Triclinic SnC8Si from first principles

SnC8Si was modelled from SnGe8Si (Cm; itself made from Ge by substitution) by replacing Ge by C, then rearranging the Si and Sn atoms into a pattern of space group P1.

Method
The DFT code relaxed the cell in PBEsol, with the DFT code's soft PAW datasets, plane waves to 420 eV, Gaussian smearing of 0.1 eV. That geometry also served for the hybrid HSEsol.

Computing times, on virtual CPUs of a shared Intel Xeon (Granite Rapids) server
Method | k-points | One run
PBEsol | 7×6×5 | 3.3 min on 2 CPUs
r2SCAN | 7×6×5 | 3.9 min on 1 CPU
HSEsol | 4×3×3 | 7.9 min on 2 CPUs
One run is the wall time to compute the 20-atom cell from scratch, at fixed geometry with those k-points, plus any analysis of its bands, orbitals and charges, which differs between methods.

The HSEsol k-mesh misses a band edge, which was reached by a step of 0.37 eV along the PBEsol bands. The formation energy's elemental references include diamond-cubic C.

Structure
The crystal is triclinic (P1). Its primitive cell in fractional coordinates:
a, b, c = 4.837, 5.589, 6.596 Å; α, β, γ = 102.23°, 82.28°, 73.28°
Si 0.4584 0.9742 0.3475
Si 0.0421 0.2734 0.1371
Sn 0.4539 0.4682 0.3618
Sn 0.0423 0.7796 0.1537
C 0.9646 0.014 0.9548
C 0.9872 0.4738 0.9475
C 0.7983 0.9219 0.4694
C 0.8551 0.3966 0.451
C 0.8513 0.1838 0.5869
C 0.8422 0.6881 0.5898
C 0.5865 0.3051 0.7956
C 0.5876 0.8 0.7954
C 0.6447 0.0683 0.9208
C 0.6591 0.5669 0.9225
C 0.4902 0.6816 0.1496
C 0.4311 0.1582 0.1377
C 0.1769 0.1063 0.6216
C 0.1568 0.6284 0.6478
C 0.2399 0.3777 0.7522
C 0.232 0.8839 0.7573

Properties
Band gap (eV): PBEsol gives 0.60, HSEsol gives 1.39
Formation energy (eV/atom): PBEsol gives 0.760
Volume per atom (Å³): PBEsol gives 8.16

In PBEsol the gap is indirect; the valence edge is mainly C p.

Stability
At 0 K, PBEsol finds no imaginary vibration at the zone centre. In PBEsol another ordering, of space group P1, lies 16 meV/atom lower.